Computed properties of La2CuNiSb2 (P-6m2)

This crystal was derived from La2PdNiSb2 (P-6m2) by replacing Pd by Cu.

Our DFT code relaxed the cell in r2SCAN, with our DFT code's soft PAW datasets, plane waves to 500 eV, Gaussian smearing of 0.1 eV. A copy was also relaxed with PBEsol (our DFT code).

Computing times, on virtual CPUs of a shared AMD EPYC server
Method | k-points | One run
r2SCAN (our DFT code) | 10×10×5 | 52 s on 1 CPU
PBEsol (our DFT code) | 10×10×5 | 46 s on 1 CPU
r2SCAN (our DFT code, second run) | 10×10×5 | 1.9 min on 1 CPU
HSE06 (our DFT code) | 8×8×4 | 1.9 min on 6 CPUs
HISS+SOC (our DFT code) | 8×8×4 | 4.4 min on 16 CPUs
PBEsol+DMFT (w2dynamics) | 10×10×4 | not given
One run is the wall time to compute the 6-atom cell from scratch, at fixed geometry with those k-points, plus any analysis of its bands, orbitals and charges, which differs between methods. DMFT's k-points and times are for primitive cells, which can have fewer atoms, and one run covers its bands and all the iterations of its loop.

The properties listed below are for a state with no moment on Ni. The plasma energy is the unscreened one, from the bands' slopes on the Fermi surface, which was sampled on a fine grid of its own, and not on the k-mesh. It is not the plasmon's energy, which is shifted by transitions between bands. Among metals that have been measured, Drude fits to optical data mostly come within 10% of such values for simple and noble metals. They are up to about 40% lower for transition metals and their compounds, and lower still for strongly correlated ones. The mean over directions is a root mean square, and can be far from the value in any one direction: here the values in the basal plane and along c differ by a factor of up to 1.8. The product ρλ of resistivity and mean free path follows from the Fermi surface alone, which was sampled on a fine grid of its own, and not on the k-mesh. It assumes one mean free path λ for all electrons, and gives neither ρ nor λ by itself. The smaller it is, the less resistivity a thin film's or wire's surfaces add. As a guide to real films it is rough: among metals that have been measured, fits to resistivity against thickness match it for some, and are larger for most, at times tenfold. The mean over directions is a harmonic one, and can be far from the value in any one direction: here the values in the basal plane and along c differ by a factor of up to 2.5.

data_La2CuNiSb2
_symmetry_space_group_name_H-M 'P-6m2'
_symmetry_Int_Tables_number 187
_cell_length_a 4.394
_cell_length_b 4.394
_cell_length_c 8.762
_cell_angle_alpha 90
_cell_angle_beta 90
_cell_angle_gamma 120
loop_
_atom_site_label
_atom_site_fract_x
_atom_site_fract_y
_atom_site_fract_z
Ni1 0.3333 0.6667 0
Cu1 0.6667 0.3333 0.5
Sb1 0.3333 0.6667 0.5
Sb2 0.6667 0.3333 0
La1 0 0 0.2391

Formation energy (eV/atom): r2SCAN gives −0.935, PBEsol gives −0.834
Volume per atom (Å³): r2SCAN gives 24.41, PBEsol gives 23.48
Drude plasma energy (mean over directions), in eV: r2SCAN gives 2.25, PBEsol gives 2.43
Resistivity times mean free path, ρλ (mean over directions), in 10⁻¹⁶ Ω m²: r2SCAN gives 22.7, PBEsol gives 19.5

It has no band gap in r2SCAN. It has none in HSE06 or HISS+SOC either. GAM in the program VASP has no result, as it relaxes the crystal to another structure. Dynamical mean-field theory (PBEsol+DMFT in w2dynamics; U = 8.5 eV and J = 0.93 eV on Ni d; a static U of 2 eV on Sb p; no 4f states) describes the paramagnet at 600 K. Such results depend on U and J, and some true Mott insulators stay metals. The paramagnet is a Fermi liquid. It has a mass enhancement of 1.1 and no large unscreened d moment.

At 0 K, PBEsol finds it unstable, with imaginary vibration at the zone centre (down to 35i cm⁻¹).